Monoclinic Au3Al3SeS5 from first principles

This crystal was derived from AuAlS2 (R-3m) by replacing 16.7% of the S by Se in an ordered pattern.

HSE06: hybrid DFT, gave the structure
r2SCAN: meta-GGA DFT, relaxed for itself
r2SCAN+SOC: meta-GGA DFT, relaxed for itself

Computing times, on virtual CPUs of a shared AMD EPYC server
Method | k-points | One run
HSE06 | 3×3×2 | 75 s on 1 CPU
r2SCAN | 5×5×4 | 1.7 min on 1 CPU
r2SCAN+SOC | 5×5×4 | 1.8 min on 2 CPUs
HISS | 3×3×2 | 2 min on 1 CPU
One run is the wall time to compute the 12-atom cell from scratch, at fixed geometry with those k-points, plus any analysis of its bands, orbitals and charges, which differs between methods. Semilocal runs correct the energies, forces and stresses of HSE06 and HISS for a coarse k-mesh, and a single run's time leaves them out.

The formation energy's elemental references include the S8 molecule. The HSE06 k-mesh is coarse, which can put its gap about 0.05 eV off.

Monoclinic, Cm (No. 8), with a = 6.207 Å, b = 10.753 Å, c = 7.489 Å, β = 106.1°
Al 4b (0.497, 0.3282, 0.503), 2a (0.508, 0, 0.503)
Se 2a (0.106, 0, 0.318)
S 4b (0.108, 0.3329, 0.325), 4b (0.393, 0.1657, 0.681), 2a (0.893, 0, 0.670)
Au 2a (0.996, 0, 0.986), 4b (0.001, 0.3309, 0.003)

Property | Method and value
Band gap (eV) | HSE06 gives 2.38, r2SCAN gives 1.91, r2SCAN+SOC gives 1.82
Formation energy (eV/atom) | HSE06 gives −0.806, r2SCAN gives −0.829, r2SCAN+SOC gives −0.817
Volume per atom (Å³) | HSE06 gives 20.01, r2SCAN gives 19.95, r2SCAN+SOC gives 19.90
Bulk modulus (GPa) | HSE06 gives 82, r2SCAN gives 84
Shear modulus (GPa) | HSE06 gives 31, r2SCAN gives 31

In HSE06 the gap is indirect.

At 0 K, PBEsol in a DFT program finds a vibration that is very soft or unstable, though the hybrid HISS in a DFT program finds no imaginary vibration at the zone centre. Its HSE06 energy of mixing from AuAlS2 and AuAlSe2 in the R-3m structure is +8 meV/atom.